CsRb2Ir3S6 (Cm)

CsRb2Ir3S6 was modelled from CsIrS2 (R3m) by replacing 66.7% of the Cs by Rb in an ordered pattern.

We optimised the atoms and lattice with plane-wave HSE06 in our DFT code, keeping the symmetry. We then ran r2SCAN+SOC (our DFT code) on the result. For comparison we relaxed it with r2SCAN (our DFT code) and the machine-learned potential PET-MAD-S 1.6.

Computing times, on virtual CPUs of a shared AMD EPYC server
Method | k-points | One run
HSE06 (our DFT code) | 4×4×3 | 2.2 min on 2 CPUs
r2SCAN (our DFT code) | 5×5×4 | 2.2 min on 1 CPU
r2SCAN+SOC (our DFT code) | 5×5×4 | 5.5 min on 6 CPUs
G0W0@r2SCAN (VASP) | 3×3×2 | not given
PET-MAD-S 1.6 | n/a | under 1 s on 1 CPU
One run is the wall time to compute the 12-atom cell from scratch, at fixed geometry with those k-points, plus any analysis of its bands, orbitals and charges, which differs between methods. Semilocal runs correct the energies, forces and stresses of HSE06 (our DFT code) for a coarse k-mesh, and a single run's time leaves them out.

The formation energy's elemental references include the S8 molecule.

Monoclinic, Cm (No. 8), with a = 6.429 Å, b = 11.136 Å, c = 7.526 Å, β = 106.6°
S 2a (0.550, 0, 0.663), 4b (0.056, 0.1675, 0.663), 4b (0.287, 0.1678, 0.357), 2a (0.783, 0, 0.357)
Cs 2a (0.999, 0, 0.999)
Rb 4b (0.001, 0.3331, 0.003)
Ir 4b (0.171, 0.3335, 0.512), 2a (0.170, 0, 0.509)

Property | Method and value
Band gap (eV) | HSE06 gives 2.33, r2SCAN gives 1.55, r2SCAN+SOC gives 1.54
Formation energy (eV/atom) | HSE06 gives −0.822, r2SCAN gives −0.840, PET-MAD-S 1.6 gives −0.829
Volume per atom (Å³) | HSE06 gives 21.52, r2SCAN gives 21.70, PET-MAD-S 1.6 gives 21.71
Bulk modulus (GPa) | PET-MAD-S 1.6 gives 71
Shear modulus (GPa) | PET-MAD-S 1.6 gives 38
Debye temperature from elasticity (K) | PET-MAD-S 1.6 gives 278

In HSE06 the gap is indirect.

At 0 K, HSE06 finds no imaginary vibration at the zone centre. Its HSE06 energy of mixing from CsIrS2 and RbIrS2 in the R3m structure is +3 meV/atom.